PbPd3S4 (Pmmm)

PbPd3S4 was derived from SnPt3S4 (Pmmm; itself made from PtS by substitution) by replacing Sn by Pb, then replacing Pt by Pd.

How was it computed?
Structure relaxed by LDA in the program VASP. Also run on that structure: r2SCAN (VASP). Relaxed separately: the machine-learned potential PET-OMat-S.

Computing times, on virtual CPUs of a shared server
Method | k-points | One run
LDA (VASP) | 11×11×3 | 2.2 min on 2 CPUs
r2SCAN (VASP) | 11×11×3 | 3.9 min on 4 CPUs
PET-OMat-S | n/a | under 1 s on 1 CPU
One run is the wall time to compute the 8-atom cell from scratch, at fixed geometry with those k-points, plus any analysis of its bands, orbitals and charges, which differs between methods.

A machine-learned potential finds that this structure, once disturbed, distorts and gains at least 58 meV per atom. The density of states is a broadened average over interpolated bands, and can be 20% or more from the value at the Fermi level itself. The formation energy's elemental references include the S8 molecule.

Where are the atoms?
data_PbPd3S4
_symmetry_space_group_name_H-M 'Pmmm'
_symmetry_Int_Tables_number 47
_cell_length_a 3.438
_cell_length_b 3.623
_cell_length_c 13.085
_cell_angle_alpha 90
_cell_angle_beta 90
_cell_angle_gamma 90
loop_
_atom_site_label
_atom_site_fract_x
_atom_site_fract_y
_atom_site_fract_z
S1 0 0 0.1109
S2 0 0 0.3409
Pb1 0 0.5 0.5
Pd1 0 0.5 0
Pd2 0.5 0 0.2261

What is known of its stability?
At 0 K, PET-OMat-S finds it unstable, with imaginary vibration at the zone centre (down to 61i cm⁻¹).

What does the calculation predict?
Method | Formation energy (eV/atom) | Volume per atom (Å³) | Bulk modulus (GPa) | Density of states at E_F (states/eV per atom)
LDA | −0.367 | 20.38 | n/a | 0.37
PET-OMat-S | −0.292 | 22.07 | 66 | n/a
r2SCAN | n/a | n/a | n/a | 0.30

It has no band gap in LDA, and the states at the Fermi level are mainly Pd d and S p.